Computed properties of La2BiTiO6 (Fm-3m)

This crystal was modelled from La2FeAlO6 (Fm-3m; itself made from LaAlO3 by substitution) by replacing Fe by Ru, then replacing Al by Ti, then replacing Ru by Bi.

Method
We optimised the atoms and lattice with plane-wave LDA in VASP, keeping the symmetry. We then ran RPBE (Quantum ESPRESSO) on the result. For comparison we relaxed it with the machine-learned potential PET-OMat-S.

Computing times, on virtual CPUs of a shared server
Method | k-points | One run
LDA (VASP) | 7×7×7 | not given
RPBE (Quantum ESPRESSO) | 7×7×7 | 17 min on 2 CPUs
r2SCAN (GPAW) | 7×7×7 | not given
PET-OMat-S | n/a | under 1 s on 1 CPU
One run is the wall time to compute the 10-atom cell from scratch, at fixed geometry with those k-points, plus any analysis of its bands, orbitals and charges, which differs between methods.

A machine-learned potential finds that this structure, once disturbed, distorts and gains at least 351 meV per atom. The density of states is a broadened average over interpolated bands, and can be 20% or more from the value at the Fermi level itself.

Structure
The crystal is cubic (Fm-3m). Its primitive cell in JSON:
{"lattice_angstrom": [[0.0, 4.129, 4.129], [4.129, 0.0, 4.129], [4.129, 4.129, 0.0]], "species": ["O", "O", "O", "O", "O", "O", "Ti", "Bi", "La", "La"], "fractional": [[0.2683, 0.7317, 0.2683], [0.2683, 0.2683, 0.7317], [0.7317, 0.2683, 0.2683], [0.7317, 0.2683, 0.7317], [0.7317, 0.7317, 0.2683], [0.2683, 0.7317, 0.7317], [0.5, 0.5, 0.5], [0.0, 0.0, 0.0], [0.25, 0.25, 0.25], [0.75, 0.75, 0.75]]}

Properties
Property | Method and value
Formation energy (eV/atom) | LDA gives −2.754
Volume per atom (Å³) | LDA gives 14.08, PET-OMat-S gives 14.95
Density of states at E_F (states/eV per atom) | LDA gives 0.74, RPBE gives 0.83

It has no band gap in LDA, and the states at the Fermi level are mainly La f and Ti d.

Stability
At 0 K, PET-OMat-S finds it unstable, with imaginary vibration at the zone centre (down to 233i cm⁻¹).